Tetragonal SrAgSCl from first principles

SrAgSCl was built from SrAgSF (P4/nmm) by replacing F by Cl.

Structure relaxed by r2SCAN in the program VASP. Also run on that structure: the hybrid HSE06@PBE (GPAW). Relaxed separately: PBEsol (VASP) and the machine-learned potential SevenNet-0.

Computing times, on virtual CPUs of a shared AMD EPYC server
Method | k-points | One run
r2SCAN (VASP) | 7×7×3 | not given
r2SCAN (GPAW) | 7×7×3 | 9.9 min on 8 CPUs
PBEsol (VASP) | 7×7×3 | not given
LAK (VASP) | 7×7×3 | not given
HSE06@PBE (GPAW) | 4×4×2 | 2.6 min on 4 CPUs
SevenNet-0 | n/a | under 1 s on 1 CPU
One run is the wall time to compute the 8-atom cell from scratch, at fixed geometry with those k-points, plus any analysis of its bands, orbitals and charges, which differs between methods.

The formation energy's elemental references include the S8 molecule.

The crystal is tetragonal (P4/nmm). Its primitive cell in POSCAR format:
SrAgSCl
1.0
0 4.4417 0
0 0 -4.4417
-9.3547 0 0
Cl S Sr Ag
2 2 2 2
Direct
0.5 0.5 0
0 0 0
0 0.5 0.664
0.5 0 0.336
0 0.5 0.1988
0.5 0 0.8012
0.5 0.5 0.5
0 0 0.5

Property | r2SCAN | HSE06@PBE | PBEsol | SevenNet-0
Band gap (eV) | 1.67 | 2.19 | 1.25 | n/a
Formation energy (eV/atom) | −1.593 | n/a | −1.410 | −1.405
Volume per atom (Å³) | 23.07 | n/a | 22.01 | 23.54
Bulk modulus (GPa) | n/a | n/a | n/a | 39
Harmonic-mean electron mass (m_e) | 0.324 | n/a | 0.268 | n/a
Harmonic-mean hole mass (m_e) | 0.98 | n/a | 0.81 | n/a

In r2SCAN the gap is direct; the valence edge is mainly S p and Ag d; the conduction edge is mainly Ag s, S p and S s.

At 0 K, SevenNet-0 finds a vibration that is very soft or unstable.